Relaxed structures: Ti2O

Films of Ti2O with (10-10) faces were cut to different thicknesses. Each has the bulk's composition, and bare surfaces. The in-plane lattice was held at the bulk's, and all atoms relaxed.

The (10-10) surface of Ti2O (P-3m1), 5.2 Å film, relaxed in PBE (Quantum ESPRESSO):
6
Lattice="2.9797 0 0 0 4.8078 0 0 0 17.3004" pbc="T T F"
Ti 0 3.539 6.784
O 1.49 4.735 7.304
Ti 0 1.232 8.06
Ti 1.49 3.576 9.241
O 0 0.073 9.997
Ti 1.49 1.268 10.516

The (10-10) surface of Ti2O (P-3m1), 7.7 Å film, relaxed in PBE (Quantum ESPRESSO):
9
Lattice="2.9797 0 0 0 4.8078 0 0 0 19.8807" pbc="T T F"
Ti 0 3.538 6.723
O 1.49 4.742 7.295
Ti 0 1.199 8.087
Ti 1.49 3.532 9.142
O 0 0 9.94
Ti 1.49 1.276 10.739
Ti 0 3.608 11.794
O 1.49 0.066 12.586
Ti 0 1.27 13.158

The (10-10) surface of Ti2O (P-3m1), 10.3 Å film, relaxed in PBE (Quantum ESPRESSO):
12
Lattice="2.9797 0 0 0 4.8078 0 0 0 22.461" pbc="T T F"
Ti 0 3.535 6.719
O 1.49 4.746 7.288
Ti 0 1.188 8.088
Ti 1.49 3.521 9.123
O 0 4.807 9.951
Ti 1.49 1.277 10.755
Ti 0 3.531 11.706
O 1.49 0.001 12.51
Ti 0 1.286 13.337
Ti 1.49 3.62 14.373
O 0 0.062 15.173
Ti 1.49 1.273 15.742

The (10-10) surface of Ti2O (P-3m1), 12.9 Å film, relaxed in PBE (Quantum ESPRESSO):
15
Lattice="2.9797 0 0 0 4.8078 0 0 0 25.0413" pbc="T T F"
Ti 0 3.537 6.723
O 1.49 4.749 7.286
Ti 0 1.191 8.096
Ti 1.49 3.518 9.116
O 0 4.807 9.953
Ti 1.49 1.275 10.759
Ti 0 3.52 11.682
O 1.49 0 12.521
Ti 0 1.288 13.359
Ti 1.49 3.533 14.283
O 0 0.001 15.089
Ti 1.49 1.29 15.925
Ti 0 3.616 16.946
O 1.49 0.059 17.755
Ti 0 1.27 18.318
